Computed properties of SnPtSe2S2 (P21/m)

SnPtSe2S2 was modelled from SnPtSe4 (C2/m; itself made from SnSe2 by substitution) by making a 2 + 2 superlattice of Se and S (100) planes ({0001} on the underlying hexagonal axes).

Structure relaxed by rev-vdW-DF2 in the program VASP.

Computing times, on virtual CPUs of a shared server
Method | k-points | One run
rev-vdW-DF2 (VASP) | 6×4×2 | 3.6 min on 2 CPUs
One run is the wall time to compute the 12-atom cell from scratch, at fixed geometry with those k-points, plus any analysis of its bands, orbitals and charges, which differs between methods.

Spin-orbit coupling is left out of the properties listed below, though the crystal holds Pt. The formation energy's elemental references include the S8 molecule. In rev-vdW-DF2, the conduction edge lies off the points of symmetry and was only roughly located, which at times puts the electron mass 10% or more off.

Band gap (eV): rev-vdW-DF2 gives 0.30
Formation energy (eV/atom): rev-vdW-DF2 gives −0.425
Volume per atom (Å³): rev-vdW-DF2 gives 22.48
Harmonic-mean electron mass (m_e): rev-vdW-DF2 gives 0.381
Harmonic-mean hole mass (m_e): rev-vdW-DF2 gives 0.43

In rev-vdW-DF2 the gap is indirect; the valence edge is mainly Se p and S p.

The crystal is monoclinic (P21/m). Its primitive cell in fractional coordinates:
a, b, c = 3.722, 6.43, 11.278 Å; α, β, γ = 91.35°, 90°, 90°
S 0 0.3586 0.8738
S 0.5 0.1414 0.6262
S 0.5 0.8113 0.866
S 0 0.6887 0.634
Se 0.5 0.8404 0.3848
Se 0 0.6596 0.1152
Se 0 0.3012 0.3777
Se 0.5 0.1988 0.1223
Sn 0 0.0085 0.9831
Sn 0.5 0.4915 0.5169
Pt 0.5 0.5071 0.9892
Pt 0 0.9929 0.5108

Sn has 3 S at 2.59 to 2.60 and 3 Se at 2.71 to 2.72 Å; Pt has 3 S at 2.43 to 2.45 and 3 Se at 2.51 to 2.53 Å.